Relaxed structures: Cd3Zn3S5Te

In Cd3Zn3S5Te, every Zn atom was replaced by Be or Mg. Each began in the structure of Cd3Zn3S5Te, and the atoms and the lattice relaxed within its symmetry.

Cd3Zn3S5Te (P3m1), relaxed in r2SCAN (our DFT code):
{"group": "P3m1", "cell": {"a": 4.036, "c": 20.218}, "sites": [["Cd", "1a", 0, 0, 0.4869], ["Cd", "1c", "2/3", "1/3", 0.3142], ["Cd", "1c", "2/3", "1/3", 0.6966], ["S", "1a", 0, 0, 0.1192], ["S", "1b", "1/3", "2/3", 0.2674], ["S", "1b", "1/3", "2/3", 0.9696], ["S", "1c", "2/3", "1/3", 0.4392], ["S", "1c", "2/3", "1/3", 0.8207], ["Te", "1a", 0, 0, 0.6255], ["Zn", "1a", 0, 0, 0.0038], ["Zn", "1b", "1/3", "2/3", 0.1525], ["Zn", "1b", "1/3", "2/3", 0.8544]]}

Cd3Zn3S5Te (P3m1), relaxed in BEEF-vdW (VASP):
{"group": "P3m1", "cell": {"a": 4.101, "c": 20.568}, "sites": [["Cd", "1a", 0, 0, 0.4864], ["Cd", "1c", "2/3", "1/3", 0.314], ["Cd", "1c", "2/3", "1/3", 0.6966], ["S", "1a", 0, 0, 0.1192], ["S", "1b", "1/3", "2/3", 0.2676], ["S", "1b", "1/3", "2/3", 0.9695], ["S", "1c", "2/3", "1/3", 0.4391], ["S", "1c", "2/3", "1/3", 0.8206], ["Te", "1a", 0, 0, 0.6254], ["Zn", "1a", 0, 0, 0.004], ["Zn", "1b", "1/3", "2/3", 0.1529], ["Zn", "1b", "1/3", "2/3", 0.8546]]}

Cd3Zn3S5Te (P3m1), relaxed in revPBE0 (VASP):
{"group": "P3m1", "cell": {"a": 4.08, "c": 20.343}, "sites": [["Cd", "1a", 0, 0, 0.4872], ["Cd", "1c", "2/3", "1/3", 0.3149], ["Cd", "1c", "2/3", "1/3", 0.6947], ["S", "1a", 0, 0, 0.1196], ["S", "1b", "1/3", "2/3", 0.2688], ["S", "1b", "1/3", "2/3", 0.9693], ["S", "1c", "2/3", "1/3", 0.4401], ["S", "1c", "2/3", "1/3", 0.8193], ["Te", "1a", 0, 0, 0.6256], ["Zn", "1a", 0, 0, 0.0038], ["Zn", "1b", "1/3", "2/3", 0.1533], ["Zn", "1b", "1/3", "2/3", 0.8534]]}

Cd3Be3S5Te (P3m1), relaxed in r2SCAN (our DFT code):
{"group": "P3m1", "cell": {"a": 3.839, "c": 19.732}, "sites": [["Be", "1a", 0, 0, 0.0062], ["Be", "1b", "1/3", "2/3", 0.1435], ["Be", "1b", "1/3", "2/3", 0.8679], ["Cd", "1a", 0, 0, 0.4891], ["Cd", "1c", "2/3", "1/3", 0.3048], ["Cd", "1c", "2/3", "1/3", 0.7102], ["S", "1a", 0, 0, 0.1116], ["S", "1b", "1/3", "2/3", 0.2477], ["S", "1b", "1/3", "2/3", 0.9729], ["S", "1c", "2/3", "1/3", 0.4308], ["S", "1c", "2/3", "1/3", 0.8362], ["Te", "1a", 0, 0, 0.6291]]}

Cd3Be3S5Te (P3m1), relaxed in BEEF-vdW (VASP):
{"group": "P3m1", "cell": {"a": 3.849, "c": 20.122}, "sites": [["Be", "1a", 0, 0, 0.0069], ["Be", "1b", "1/3", "2/3", 0.142], ["Be", "1b", "1/3", "2/3", 0.8709], ["Cd", "1a", 0, 0, 0.488], ["Cd", "1c", "2/3", "1/3", 0.3028], ["Cd", "1c", "2/3", "1/3", 0.7136], ["S", "1a", 0, 0, 0.1103], ["S", "1b", "1/3", "2/3", 0.2442], ["S", "1b", "1/3", "2/3", 0.9738], ["S", "1c", "2/3", "1/3", 0.4284], ["S", "1c", "2/3", "1/3", 0.8395], ["Te", "1a", 0, 0, 0.6295]]}

Cd3Mg3S5Te (P3m1), relaxed in r2SCAN (our DFT code):
{"group": "P3m1", "cell": {"a": 4.162, "c": 20.375}, "sites": [["Cd", "1a", 0, 0, 0.4854], ["Cd", "1c", "2/3", "1/3", 0.3187], ["Cd", "1c", "2/3", "1/3", 0.689], ["Mg", "1a", 0, 0, 0.0034], ["Mg", "1b", "1/3", "2/3", 0.157], ["Mg", "1b", "1/3", "2/3", 0.8472], ["S", "1a", 0, 0, 0.1232], ["S", "1b", "1/3", "2/3", 0.2773], ["S", "1b", "1/3", "2/3", 0.9678], ["S", "1c", "2/3", "1/3", 0.4438], ["S", "1c", "2/3", "1/3", 0.8132], ["Te", "1a", 0, 0, 0.6241]]}

Cd3Mg3S5Te (P3m1), relaxed in BEEF-vdW (VASP):
{"group": "P3m1", "cell": {"a": 4.203, "c": 20.674}, "sites": [["Cd", "1a", 0, 0, 0.4856], ["Cd", "1c", "2/3", "1/3", 0.3176], ["Cd", "1c", "2/3", "1/3", 0.6905], ["Mg", "1a", 0, 0, 0.0036], ["Mg", "1b", "1/3", "2/3", 0.1558], ["Mg", "1b", "1/3", "2/3", 0.8487], ["S", "1a", 0, 0, 0.1224], ["S", "1b", "1/3", "2/3", 0.275], ["S", "1b", "1/3", "2/3", 0.9683], ["S", "1c", "2/3", "1/3", 0.4428], ["S", "1c", "2/3", "1/3", 0.8151], ["Te", "1a", 0, 0, 0.6246]]}

Cd3Mg3S5Te (P3m1), relaxed in revPBE0 (VASP):
{"group": "P3m1", "cell": {"a": 4.185, "c": 20.509}, "sites": [["Cd", "1a", 0, 0, 0.4857], ["Cd", "1c", "2/3", "1/3", 0.3183], ["Cd", "1c", "2/3", "1/3", 0.6892], ["Mg", "1a", 0, 0, 0.0034], ["Mg", "1b", "1/3", "2/3", 0.1565], ["Mg", "1b", "1/3", "2/3", 0.8478], ["S", "1a", 0, 0, 0.1228], ["S", "1b", "1/3", "2/3", 0.2765], ["S", "1b", "1/3", "2/3", 0.9679], ["S", "1c", "2/3", "1/3", 0.4437], ["S", "1c", "2/3", "1/3", 0.8135], ["Te", "1a", 0, 0, 0.6246]]}
